K2WO4 (I-42m)

K2WO4 was modelled from Rb2TeO4 (I-42m) by replacing Rb by Na, then replacing Te by W, then replacing Na by K.

Method
HSE06: hybrid DFT (our DFT code), gave the structure
r2SCAN: meta-GGA DFT (our DFT code), relaxed for itself
MACE-MPA-0: machine-learned potential, relaxed for itself

Computing times, on virtual CPUs of a shared AMD EPYC server
Method | k-points | One run
HSE06 (our DFT code) | 6×6×6 | 46 s on 4 CPUs
r2SCAN (our DFT code) | 6×6×6 | 51 s on 1 CPU
r2SCAN (our DFT code, second run) | 6×6×6 | 34 s on 1 CPU
rMGGAC (VASP) | 6×6×6 | not given
HSE12 (our DFT code) | 3×3×3 | 54 s on 1 CPU
HSE06+BSE (VASP) | 5×5×5 | not given
MACE-MPA-0 | n/a | under 1 s on 1 CPU
One run is the wall time to compute the 7-atom cell from scratch, at fixed geometry with those k-points, plus any analysis of its bands, orbitals and charges, which differs between methods. Semilocal runs correct the energies, forces and stresses of HSE12 (our DFT code) for a coarse k-mesh, and a single run's time leaves them out. The time of a method with +BSE in its name includes its semilocal bands and screening, but not the run whose gap it borrows.

Spin-orbit coupling is left out of the properties listed below, though the crystal holds W.

Properties
Property | Method and value
Band gap (eV) | HSE06 gives 5.93, r2SCAN gives 5.08
Formation energy (eV/atom) | HSE06 gives −2.166, r2SCAN gives −2.299
Volume per atom (Å³) | HSE06 gives 26.16, r2SCAN gives 25.64, MACE-MPA-0 gives 26.61
Bulk modulus (GPa) | MACE-MPA-0 gives 21
Harmonic-mean electron mass (m_e) | r2SCAN gives 0.727
Shear modulus (GPa) | MACE-MPA-0 gives 3

In HSE06 the gap is nearly direct. mBJ in the program VASP has no result, as it failed a test of convergence. Excitons were added by the Bethe-Salpeter equation (HSE06+BSE, in VASP), on r2SCAN bands moved rigidly to the gap of HSE06. In tests, such excitons' binding energies lay 10 to 90% above those of published calculations. The ions are held still. In a polar crystal their screening weakens the real binding, at times severalfold if it is well under 1 eV. The equation's k-mesh and limited bands can put its refractive index 5% off, or 10% near the absorption edge. HSE06's gap is often 1 to 3 eV too narrow in a wide-gap crystal, and about 1 eV in a thin film, which puts the excitons too low by as much, and an index up to 15% too high. In HSE06+BSE, the lowest direct exciton's binding energy is 3.17 eV, the lowest bright exciton's energy is 3.11 eV and the mean refractive index at 589 nm is 1.55. The binding energy counts from the smallest direct gap, and that exciton is dark or weak.

Experiment
A sample of this composition has been made, with a cell that fits C2/m (Koster et al., 1969).

Stability
At 0 K, HSE06 finds no imaginary vibration at the zone centre.

Structure
data_K2WO4
_symmetry_space_group_name_H-M 'I-42m'
_symmetry_Int_Tables_number 121
_cell_length_a 6.329
_cell_length_b 6.329
_cell_length_c 9.142
_cell_angle_alpha 90
_cell_angle_beta 90
_cell_angle_gamma 90
loop_
_atom_site_label
_atom_site_fract_x
_atom_site_fract_y
_atom_site_fract_z
O1 0.1622 0.1622 0.1115
K1 0 0.5 0.25
W1 0 0 0

K has 4 O at 2.69 Å; W has 4 O at 1.77 Å.